Relaxed structures from a DFT study of Al on Li's site in LiTaO3 (R3c)

They can include metastable forms and reference structures, such as a clean host or a free molecule. Learned potentials proposed many of the starting structures, and made any amorphous part.

A periodic cell (AlLi15O48Ta16, charge +2), relaxed in r2SCAN:
80
Lattice="5.1374 -8.8982 0 -5.1374 -8.8982 0 -5.1374 -2.9661 -9.201" pbc="T T T"
Li -7.67 -16.283 -9.174
Li -2.609 -16.3 -9.176
Li -5.121 -11.906 -9.18
Al 0.003 -11.865 -8.965
Ta -5.137 -14.829 -8.474
Ta -7.631 -10.36 -8.498
Ta -2.626 -10.331 -8.496
Ta -5.154 -6.007 -8.498
O -4.268 -19.572 -7.641
O -1.465 -11.705 -7.64
O -4.538 -4.316 -7.642
O -4.127 -16.152 -7.523
O -6.786 -15.038 -7.524
O -1.653 -15.043 -7.53
O -4.49 -13.29 -7.53
O -6.693 -11.706 -7.527
O -4.186 -10.589 -7.501
O -7.077 -8.873 -7.503
O -1.921 -8.837 -7.537
O -4.142 -7.23 -7.503
Li -5.127 -17.802 -6.915
Li -2.561 -13.337 -6.914
Li -2.584 -4.449 -6.921
Li -5.135 -8.896 -6.787
Ta -2.588 -16.305 -6.16
Ta -5.131 -11.891 -6.161
Ta -2.55 -7.4 -6.159
Ta 0.003 -11.869 -6.084
O -3.597 -17.643 -5.225
O -3.217 -14.784 -5.2
O -6.132 -13.189 -5.196
O -0.983 -13.215 -5.212
O -3.47 -12.091 -5.221
O -5.763 -10.334 -5.241
O -0.674 -10.336 -5.214
O -3.571 -8.724 -5.236
O -6.067 -7.628 -5.235
O -0.921 -7.616 -5.197
O -3.2 -5.855 -5.228
O -3.475 -3.141 -5.21
Li -2.617 -10.376 -4.565
Li -7.672 -10.341 -4.57
Li -5.113 -5.975 -4.568
Li 0.002 -5.929 -4.595
Ta -2.568 -13.366 -3.864
Ta -5.137 -8.897 -3.894
Ta -0.013 -8.888 -3.863
Ta -2.553 -4.441 -3.863
O -1.653 -18.009 -2.951
O -4.49 -7.354 -2.954
O -1.571 -14.682 -2.88
O -4.215 -13.564 -2.906
O 0.936 -13.559 -2.902
O -1.935 -11.824 -2.902
O -4.12 -10.222 -2.95
O 1.004 -10.205 -2.9
O -1.652 -9.092 -2.88
O 0.638 -7.36 -2.907
O -1.555 -5.765 -2.905
O -1.907 -2.915 -2.888
Li -5.109 -11.847 -2.314
Li -2.59 -7.396 -2.319
Li 2.572 -7.444 -2.31
Li 0.001 -11.863 -2.246
Ta 0.033 -14.834 -1.595
Ta -2.582 -10.407 -1.594
Ta 2.556 -10.358 -1.595
Ta 0.003 -5.935 -1.606
O -0.849 -16.304 -0.577
O -0.617 -13.325 -0.613
O -3.598 -11.717 -0.637
O 1.583 -11.671 -0.608
O -0.956 -10.591 -0.608
O -3.421 -8.907 -0.58
O 1.934 -8.815 -0.644
O -1.012 -7.283 -0.635
O -3.464 -6.156 -0.636
O 1.674 -6.132 -0.63
O -0.659 -4.378 -0.636
O -0.866 -1.485 -0.578

A periodic cell (AlLi37O114Ta38, charge +2), relaxed in r2SCAN:
190
Lattice="7.706 10.3812 4.6005 12.8434 -1.483 -4.6005 -5.1374 11.8642 -4.6005" pbc="T T T"
Al 7.707 10.382 -8.987
O 8.315 9.03 -7.669
O 6.231 10.531 -7.669
O 8.572 11.585 -7.67
Li 5.142 8.905 -6.904
Li 10.264 8.899 -6.908
Li 7.71 13.34 -6.904
Ta 10.294 5.933 -6.172
Ta 2.561 10.364 -6.172
Ta 10.265 14.846 -6.172
Ta 7.707 10.382 -6.122
O 9.626 7.477 -5.25
O 6.715 9.042 -5.254
O 9.364 10.193 -5.255
O 7.043 11.913 -5.255
O 12.204 2.974 -5.219
O 9.27 4.617 -5.229
O 6.784 5.719 -5.232
O 11.927 5.718 -5.224
O 4.495 7.467 -5.237
O 1.558 9.059 -5.222
O 11.839 9.058 -5.235
O -0.958 10.193 -5.218
O 4.232 10.174 -5.25
O 1.933 11.912 -5.231
O 12.208 11.916 -5.233
O 4.13 13.513 -5.231
O 9.264 13.496 -5.249
O 6.788 14.622 -5.237
O 11.918 14.619 -5.23
O 9.637 16.37 -5.224
O 11.876 17.981 -5.217
Li 10.279 2.982 -4.581
Li 2.565 7.411 -4.573
Li 7.71 7.4 -4.57
Li 12.849 7.412 -4.573
Li 0.013 11.852 -4.581
Li 5.123 11.869 -4.569
Li 10.287 11.874 -4.57
Li 7.706 16.318 -4.573
Li 12.828 16.308 -4.581
Ta 10.217 0.046 -3.918
Ta 7.713 4.447 -3.889
Ta 12.85 4.44 -3.875
Ta -0.012 8.897 -3.875
Ta 5.117 8.891 -3.882
Ta 10.29 8.885 -3.882
Ta 2.563 13.342 -3.889
Ta -2.5 13.375 -3.919
Ta 7.709 13.368 -3.881
Ta 12.841 13.354 -3.889
Ta 15.401 17.724 -3.918
Ta 10.278 17.807 -3.875
O 8.652 -0.203 -2.922
O 5.777 1.53 -2.929
O 10.928 1.524 -2.948
O 3.575 3.132 -2.937
O 8.712 3.118 -2.936
O 13.857 3.114 -2.933
O 6.055 4.234 -2.923
O 11.196 4.235 -2.936
O 3.207 5.984 -2.931
O 8.349 5.976 -2.934
O 13.489 5.969 -2.922
O 0.992 7.581 -2.921
O 6.139 7.578 -2.94
O 11.282 7.569 -2.93
O -1.664 8.69 -2.934
O 3.481 8.692 -2.932
O 8.629 8.689 -2.947
O 13.765 8.686 -2.93
O 0.637 10.434 -2.936
O 5.778 10.43 -2.948
O 10.918 10.428 -2.942
O 16.05 10.431 -2.938
O -1.577 12.022 -2.945
O 3.568 12.029 -2.932
O 8.71 12.028 -2.946
O 13.856 12.027 -2.921
O 0.911 13.143 -2.938
O 6.06 13.142 -2.941
O 11.2 13.142 -2.934
O 16.337 13.139 -2.928
O -1.934 14.857 -2.923
O 3.206 14.886 -2.924
O 8.354 14.887 -2.932
O 13.493 14.887 -2.938
O 1.003 16.479 -2.927
O 6.145 16.477 -2.929
O 11.284 16.478 -2.934
O 16.4 16.493 -2.92
O 3.492 17.586 -2.938
O 8.636 17.598 -2.922
O 13.766 17.602 -2.947
O 10.925 19.344 -2.934
Li 7.698 1.486 -2.262
Li -0.003 5.924 -2.275
Li 5.135 5.935 -2.273
Li 10.275 5.927 -2.277
Li 15.419 5.933 -2.275
Li 2.564 10.382 -2.277
Li 7.706 10.381 -2.289
Li 12.841 10.377 -2.273
Li 0.007 14.834 -2.262
Li 5.14 14.83 -2.273
Li 10.278 14.832 -2.277
Li 15.412 14.821 -2.262
Li 7.7 19.284 -2.275
Ta 0.024 2.968 -1.612
Ta 5.143 2.979 -1.607
Ta 10.277 2.965 -1.588
Ta 2.564 7.406 -1.581
Ta 7.707 7.416 -1.595
Ta 12.854 7.415 -1.581
Ta 17.968 7.434 -1.612
Ta -0.001 11.863 -1.588
Ta 5.138 11.863 -1.595
Ta 10.274 11.864 -1.595
Ta 15.398 11.861 -1.606
Ta 2.578 16.302 -1.606
Ta 7.7 16.322 -1.581
Ta 12.844 16.315 -1.588
Ta 5.127 20.741 -1.612
O 4.098 1.598 -0.665
O 1.668 2.752 -0.653
O 17.334 8.969 -0.654
O 17.118 11.649 -0.666
O 1.905 17.899 -0.666
O 4.118 19.426 -0.652
O 1.707 -0.004 -0.603
O 6.768 2.752 -0.626
O 4.493 4.484 -0.617
O 9.633 4.495 -0.632
O 1.556 6.086 -0.632
O 6.696 6.1 -0.63
O 11.844 6.096 -0.625
O 4.211 7.208 -0.619
O 9.353 7.203 -0.634
O 14.503 7.203 -0.633
O 1.927 8.944 -0.627
O 7.062 8.949 -0.649
O 12.204 8.943 -0.619
O 19.702 10.379 -0.603
O 4.131 10.546 -0.633
O 9.272 10.54 -0.647
O 14.423 10.548 -0.615
O 11.921 11.648 -0.631
O 1.645 11.659 -0.632
O 6.788 11.658 -0.648
O 4.505 13.4 -0.632
O 9.637 13.398 -0.635
O 14.784 13.385 -0.627
O 1.569 15.01 -0.625
O 6.706 14.996 -0.617
O 11.844 14.993 -0.631
O 4.205 16.115 -0.617
O 9.351 16.108 -0.626
O 7.062 17.858 -0.634
O 1.712 20.771 -0.603
Li 7.699 4.45 0.015
Li 2.566 4.459 0.023
Li 5.142 8.903 0.011
Li 10.268 8.898 0.011
Li 15.405 8.89 0.023
Li 7.71 13.341 0.01
Li 12.847 13.34 0.015
Li 2.574 13.353 0.015
Li 5.148 17.793 0.023
Ta 5.141 5.937 0.718
Ta 10.274 5.923 0.7
Ta 2.56 10.386 0.7
Ta 7.706 10.381 0.689
Ta 12.836 10.382 0.718
Ta 5.139 14.824 0.718
Ta 10.282 14.835 0.7
O 8.71 9.053 1.641
O 6.053 10.177 1.64
O 8.355 11.917 1.639
O 3.493 5.716 1.676
O 5.794 7.468 1.696
O 10.903 7.468 1.681
O 3.583 9.072 1.683
O 13.853 9.067 1.678
O 11.186 10.185 1.697
O 6.137 13.495 1.698
O 8.632 14.608 1.681
O 5.771 16.365 1.676
Li 7.736 7.415 2.261
Li 5.121 11.837 2.263
Li 10.26 11.892 2.257

A periodic cell (AlLi15O48Ta16, charge +2), relaxed in HSE06:
80
Lattice="5.1374 -8.8982 0 -5.1374 -8.8982 0 -5.1374 -2.9661 -9.201" pbc="T T T"
Li -7.668 -16.286 -9.185
Li -2.608 -16.299 -9.186
Li -5.122 -11.908 -9.19
Al 0.004 -11.864 -8.958
Ta -5.138 -14.83 -8.474
Ta -7.635 -10.36 -8.495
Ta -2.621 -10.334 -8.492
Ta -5.153 -6.004 -8.495
O -4.255 -19.575 -7.633
O -1.468 -11.694 -7.629
O -4.548 -4.319 -7.632
O -4.125 -16.134 -7.519
O -1.641 -15.054 -7.528
O -6.773 -15.05 -7.523
O -4.509 -13.294 -7.527
O -6.69 -11.69 -7.524
O -4.172 -10.6 -7.5
O -7.095 -8.878 -7.501
O -1.938 -8.841 -7.534
O -4.141 -7.211 -7.499
Li -5.13 -17.8 -6.925
Li -7.715 -13.35 -6.93
Li -2.566 -13.343 -6.924
Li -5.136 -8.899 -6.796
Ta -2.588 -16.307 -6.16
Ta -5.13 -11.89 -6.161
Ta -2.55 -7.401 -6.161
Ta 0.002 -11.866 -6.089
O -3.599 -17.625 -5.219
O -3.199 -14.79 -5.196
O -6.133 -13.171 -5.19
O -0.985 -13.196 -5.208
O -3.484 -12.102 -5.218
O -5.746 -10.336 -5.239
O -0.655 -10.34 -5.212
O -3.575 -8.709 -5.233
O -6.077 -7.64 -5.233
O -0.934 -7.626 -5.192
O -3.182 -5.86 -5.224
O -3.489 -3.153 -5.209
Li -5.134 -14.829 -4.604
Li -2.617 -10.378 -4.578
Li -7.672 -10.342 -4.582
Li -5.111 -5.977 -4.58
Ta -2.567 -13.368 -3.864
Ta -5.138 -8.899 -3.891
Ta -0.016 -8.891 -3.865
Ta -2.554 -4.44 -3.864
O -1.643 -18.017 -2.95
O -4.505 -7.357 -2.952
O -1.568 -14.667 -2.877
O -4.203 -13.575 -2.905
O 0.947 -13.571 -2.9
O -1.952 -11.827 -2.901
O -4.12 -10.209 -2.947
O 1.008 -10.189 -2.895
O -1.641 -9.103 -2.879
O 0.621 -7.366 -2.905
O -1.554 -5.749 -2.9
O -1.924 -2.918 -2.884
Li -2.569 -16.344 -2.326
Li -5.109 -11.851 -2.329
Li 0 -11.866 -2.256
Li -2.59 -7.397 -2.333
Ta 0.036 -14.837 -1.593
Ta -2.586 -10.409 -1.593
Ta 2.557 -10.353 -1.593
Ta 0.003 -5.935 -1.61
O -0.846 -16.299 -0.573
O -0.601 -13.33 -0.611
O -3.6 -11.704 -0.634
O 1.583 -11.653 -0.605
O -0.968 -10.601 -0.607
O -3.416 -8.909 -0.573
O 1.947 -8.817 -0.641
O -1.015 -7.266 -0.631
O -3.471 -6.163 -0.634
O 1.663 -6.144 -0.628
O -0.642 -4.381 -0.633
O -0.87 -1.484 -0.571

A periodic cell (AlLi15O48Ta16, charge +1, net moment 1 μB), relaxed in HSE06:
80
Lattice="5.1374 -8.8982 0 -5.1374 -8.8982 0 -5.1374 -2.9661 -9.201" pbc="T T T"
Li -7.683 -16.283 -9.179
Li -5.111 -11.907 -9.191
Al 0.003 -11.87 -8.956
Ta -5.139 -14.834 -8.473
Ta -7.628 -10.364 -8.501
Ta -2.63 -10.315 -8.521
Ta -5.176 -6.006 -8.509
O -4.248 -19.564 -7.633
O -1.446 -11.711 -7.628
O -4.526 -4.307 -7.629
O -4.13 -16.137 -7.515
O -6.773 -15.041 -7.523
O -1.657 -15.038 -7.507
O -4.506 -13.297 -7.528
O -6.692 -11.69 -7.517
O -4.181 -10.61 -7.501
O -7.094 -8.872 -7.503
O -1.916 -8.836 -7.508
O -4.14 -7.199 -7.484
Li -2.557 -13.319 -6.958
Li -5.137 -17.812 -6.935
Li -2.595 -4.455 -6.916
Li -5.128 -8.9 -6.807
Ta -2.589 -16.303 -6.167
Ta -5.121 -11.885 -6.165
Ta -2.549 -7.421 -6.181
Ta -0.01 -11.873 -6.11
O -3.59 -17.632 -5.225
O -3.209 -14.796 -5.185
O -6.131 -13.168 -5.194
O -0.988 -13.202 -5.2
O -3.48 -12.099 -5.218
O -5.746 -10.332 -5.239
O -0.657 -10.347 -5.218
O -3.58 -8.711 -5.228
O -6.078 -7.639 -5.23
O -0.93 -7.623 -5.202
O -3.174 -5.862 -5.219
O -3.493 -3.151 -5.214
Li -7.68 -10.356 -4.582
Li -2.611 -10.379 -4.58
Li -5.095 -5.979 -4.598
Li -0.02 -5.938 -4.591
Ta -2.569 -13.376 -3.865
Ta -5.14 -8.9 -3.886
Ta -0.016 -8.892 -3.888
Ta -2.563 -4.448 -3.878
O -4.501 -7.355 -2.954
O -1.644 -18.008 -2.947
O -1.576 -14.675 -2.872
O -4.209 -13.568 -2.911
O 0.925 -13.568 -2.904
O -1.957 -11.829 -2.898
O -4.124 -10.211 -2.942
O 1.021 -10.188 -2.879
O -1.642 -9.108 -2.884
O 0.61 -7.374 -2.937
O -1.591 -5.732 -2.891
O -1.911 -2.908 -2.889
Li -2.572 -7.391 -2.361
Li -5.115 -11.868 -2.321
Li 0.002 -11.862 -2.264
Li 2.534 -7.445 -2.337
Ta 0.038 -14.834 -1.59
Ta -2.582 -10.406 -1.593
Ta 2.553 -10.376 -1.606
Ta 0 -5.955 -1.639
O -0.831 -16.295 -0.567
O -0.612 -13.331 -0.607
O -3.58 -11.689 -0.62
O 1.578 -11.673 -0.605
O -0.956 -10.6 -0.609
O -3.409 -8.903 -0.571
O 1.962 -8.842 -0.623
O -1.019 -7.288 -0.627
O -3.47 -6.152 -0.635
O 1.704 -6.147 -0.601
O -0.62 -4.335 -0.608
O -0.858 -1.481 -0.569
Li 2.556 -13.33 -0.005

A periodic cell (AlLi15O48Ta16, charge +2), relaxed in DD-RSH-CAM:
80
Lattice="5.1374 -8.8982 0 -5.1374 -8.8982 0 -5.1374 -2.9661 -9.201" pbc="T T T"
Li -7.666 -16.287 -9.193
Li -2.608 -16.296 -9.194
Li -5.125 -11.91 -9.198
Al 0.004 -11.864 -8.955
Ta -5.137 -14.83 -8.478
Ta -7.639 -10.361 -8.498
Ta -2.619 -10.337 -8.496
Ta -5.15 -5.999 -8.498
O -4.252 -19.591 -7.636
O -1.455 -11.684 -7.633
O -4.562 -4.313 -7.636
O -4.119 -16.116 -7.517
O -6.76 -15.064 -7.52
O -1.628 -15.066 -7.527
O -4.528 -13.299 -7.524
O -6.686 -11.672 -7.523
O -4.156 -10.616 -7.498
O -7.117 -8.883 -7.499
O -1.955 -8.846 -7.532
O -4.135 -7.19 -7.497
Li -5.131 -17.797 -6.933
Li -7.712 -13.35 -6.938
Li -2.568 -13.346 -6.932
Li -5.136 -8.899 -6.803
Ta -2.588 -16.307 -6.162
Ta -5.13 -11.889 -6.164
Ta -2.551 -7.401 -6.163
Ta 0.002 -11.866 -6.086
O -3.605 -17.606 -5.215
O -3.181 -14.794 -5.192
O -6.139 -13.153 -5.186
O -0.992 -13.179 -5.205
O -3.497 -12.116 -5.213
O -5.73 -10.339 -5.238
O -0.637 -10.343 -5.208
O -3.582 -8.693 -5.233
O -6.088 -7.654 -5.232
O -0.947 -7.639 -5.188
O -3.164 -5.864 -5.22
O -3.501 -3.167 -5.205
Li -5.134 -14.829 -4.613
Li -2.618 -10.379 -4.585
Li -7.672 -10.34 -4.589
Li -5.111 -5.978 -4.588
Ta -2.566 -13.369 -3.863
Ta -5.137 -8.899 -3.893
Ta -0.017 -8.891 -3.864
Ta -2.553 -4.439 -3.863
O -4.52 -7.362 -2.951
O -1.632 -18.028 -2.949
O -1.561 -14.651 -2.872
O -4.192 -13.589 -2.901
O 0.959 -13.587 -2.895
O -1.972 -11.829 -2.896
O -4.115 -10.194 -2.946
O 1.016 -10.171 -2.891
O -1.631 -9.117 -2.875
O 0.603 -7.368 -2.901
O -1.547 -5.732 -2.897
O -1.941 -2.92 -2.879
Li -2.569 -16.344 -2.335
Li -5.109 -11.852 -2.338
Li 0 -11.866 -2.262
Li -2.59 -7.397 -2.342
Ta 0.039 -14.842 -1.595
Ta -2.592 -10.409 -1.594
Ta 2.56 -10.347 -1.595
Ta 0.003 -5.935 -1.611
O -0.839 -16.299 -0.564
O -0.582 -13.337 -0.608
O -3.605 -11.691 -0.633
O 1.579 -11.633 -0.603
O -0.984 -10.614 -0.604
O -3.419 -8.915 -0.564
O 1.96 -8.819 -0.64
O -1.023 -7.249 -0.627
O -3.479 -6.174 -0.633
O 1.653 -6.159 -0.625
O -0.623 -4.383 -0.629
O -0.874 -1.478 -0.563

A periodic cell (AlLi15O48Ta16, charge +1, net moment 1 μB), relaxed in DD-RSH-CAM:
80
Lattice="5.1374 -8.8982 0 -5.1374 -8.8982 0 -5.1374 -2.9661 -9.201" pbc="T T T"
Li -7.675 -16.282 -9.184
Li -5.114 -11.908 -9.196
Al 0.006 -11.871 -8.939
Ta -5.138 -14.832 -8.479
Ta -7.631 -10.364 -8.504
Ta -2.625 -10.303 -8.531
Ta -5.174 -6.011 -8.51
O -4.241 -19.577 -7.634
O -1.44 -11.688 -7.626
O -4.543 -4.303 -7.63
O -4.122 -16.116 -7.511
O -6.757 -15.054 -7.52
O -1.639 -15.046 -7.497
O -4.522 -13.299 -7.525
O -6.685 -11.67 -7.518
O -4.156 -10.628 -7.495
O -7.114 -8.876 -7.504
O -1.931 -8.84 -7.498
O -4.13 -7.186 -7.486
Li -2.555 -13.321 -6.969
Li -5.141 -17.807 -6.944
Li -2.593 -4.452 -6.927
Li -5.127 -8.905 -6.801
Ta -2.588 -16.306 -6.166
Ta -5.124 -11.885 -6.168
Ta -2.549 -7.415 -6.179
Ta -0.009 -11.876 -6.104
O -3.596 -17.621 -5.227
O -3.189 -14.803 -5.18
O -0.996 -13.185 -5.196
O -6.138 -13.15 -5.193
O -3.497 -12.116 -5.21
O -0.646 -10.35 -5.222
O -5.724 -10.334 -5.237
O -3.585 -8.691 -5.225
O -6.089 -7.656 -5.229
O -0.947 -7.641 -5.194
O -3.165 -5.86 -5.227
O -3.506 -3.159 -5.218
Li -7.677 -10.357 -4.589
Li -2.617 -10.382 -4.583
Li -5.093 -5.981 -4.603
Li -0.023 -5.942 -4.594
Ta -2.57 -13.379 -3.861
Ta -5.141 -8.9 -3.888
Ta -0.009 -8.894 -3.881
Ta -2.561 -4.448 -3.877
O -4.517 -7.361 -2.952
O 0.613 -7.395 -2.955
O -1.634 -18.018 -2.944
O -1.569 -14.658 -2.866
O -4.201 -13.584 -2.909
O 0.935 -13.582 -2.902
O -1.978 -11.832 -2.894
O -4.121 -10.196 -2.938
O 1.024 -10.186 -2.888
O -1.63 -9.123 -2.882
O -1.602 -5.719 -2.903
O -1.933 -2.908 -2.889
Li -2.568 -7.387 -2.382
Li 2.531 -7.441 -2.353
Li -5.118 -11.879 -2.337
Li 0 -11.867 -2.267
Ta 0.041 -14.841 -1.594
Ta -2.59 -10.406 -1.589
Ta 2.558 -10.363 -1.604
Ta 0 -5.96 -1.637
O -0.819 -16.296 -0.553
O -0.586 -13.338 -0.602
O -3.583 -11.678 -0.618
O 1.579 -11.646 -0.602
O -0.971 -10.613 -0.608
O -3.411 -8.912 -0.563
O 1.967 -8.838 -0.63
O -1.031 -7.282 -0.626
O -3.479 -6.164 -0.634
O 1.723 -6.158 -0.579
O -0.628 -4.306 -0.601
O -0.871 -1.476 -0.555
Li 2.552 -13.324 -0.017
